Relaxed structures: Li2GaAlO4

One point defect at a time was put into Li2GaAlO4: Al vacancy; Li-on-Al antisite. The perfect cell has 32 atoms. Its lattice was held, and the atoms relaxed.

A neutral Al vacancy in Li2GaAlO4 (C2/m), 32-atom cell, spin-polarized, relaxed in PBEsol:
{"group": "P-1", "cell": {"a": 6.466, "b": 6.478, "c": 7.565, "alpha": 75.36, "beta": 65.34, "gamma": 71.53}, "sites": [["Al", "1f", 0.5, 0, 0.5], ["Al", "2i", 0.253, 0.2521, 0.2504], ["Ga", "2i", 0.1212, 0.3756, 0.6319], ["Ga", "2i", 0.3668, 0.1298, 0.88], ["Li", "2i", 0.0673, 0.9145, 0.8133], ["Li", "2i", 0.1874, 0.8172, 0.426], ["Li", "2i", 0.2963, 0.6857, 0.053], ["Li", "2i", 0.4239, 0.5596, 0.6984], ["O", "2i", 0.0452, 0.2089, 0.8954], ["O", "2i", 0.0682, 0.6569, 0.7129], ["O", "2i", 0.181, 0.1029, 0.5169], ["O", "2i", 0.2106, 0.5164, 0.3478], ["O", "2i", 0.2934, 0.9863, 0.1543], ["O", "2i", 0.3455, 0.3863, 0.987], ["O", "2i", 0.4249, 0.8522, 0.7658], ["O", "2i", 0.4567, 0.265, 0.6]]}
